Sc3Co2Zn (P4/mmm)

This crystal was built from Y3Co2Zn (P4/mmm) by replacing Y by Lu, then replacing Lu by Sc.

The geometry is from PBEsol (420 eV cutoff) under symmetry constraints. Values from the hybrid HSE06, the machine-learned potential PET-OMat-S and r2SCAN follow a separate relaxation.

Computing times, on virtual CPUs of a shared Intel Xeon server
Method | k-points | One run
PBEsol | 11×11×4 | 76 s on 1 CPU
r2SCAN | 11×11×4 | 84 s on 1 CPU
HSE06 | 9×9×3 | 68 s on 6 CPUs
HISS | 9×9×3 | 77 s on 6 CPUs
PET-OMat-S | n/a | under 1 s on 1 CPU
PBEsol+DMFT (w2dynamics) | 14×14×4 | not given
One run is the wall time to compute the 6-atom cell from scratch, at fixed geometry with those k-points, plus any analysis of its bands, orbitals and charges, which differs between methods. DMFT's k-points and times are for primitive cells, which can have fewer atoms, and one run covers its bands and all the iterations of its loop.

PBEsol: This metal's phonons change too much with the k-mesh or smearing to give. HSE06 tends to make a metal's bands too wide and its moments too large, so a GGA is often nearer to measurement. The density of states is a broadened average over interpolated bands, and can be 20% or more from the value at the Fermi level itself. Bulk Sc3Co2Zn was computed with parallel spins. At its relaxed geometry under PBEsol, one antiparallel start ends within 15 meV per magnetic atom, so the true order is left open.

The crystal is tetragonal, P4/mmm (No. 123), with a = 3.102 Å, c = 9.794 Å. Its sites are Co 2h (1/2, 1/2, 0.160); Zn 1d (1/2, 1/2, 1/2); Sc 1a (0, 0, 0), 2g (0, 0, 0.311).

At 0 K, PBEsol finds no imaginary vibration at the zone centre.

Property | PBEsol | HSE06 | PET-OMat-S | r2SCAN
Formation energy (eV/atom) | −0.374 | −0.490 | −0.373 | −0.379
Spin moment per atom (μB) | 0.05 | 0.12 | n/a | 0.10
Volume per atom (Å³) | 15.71 | 17.30 | 16.43 | 16.62
Bulk modulus (GPa) | 105 | n/a | 97 | 91
Density of states at E_F (states/eV per atom) | 0.55 | 0.39 | n/a | 0.44
Shear modulus (GPa) | 51 | n/a | 47 | 59
Debye temperature from elasticity (K) | 400 | n/a | 385 | 431

It has no band gap in PBEsol, and the states at the Fermi level are mainly Sc d and Co d. It has none in HSE06 or HISS either. Dynamical mean-field theory (PBEsol+DMFT in w2dynamics; U = 7.3 eV and J = 0.88 eV on Co d) describes the paramagnet at 600 K. Such results depend on U and J. The paramagnet is a Fermi liquid. It has a mass enhancement of 1.4 and no large unscreened d moment.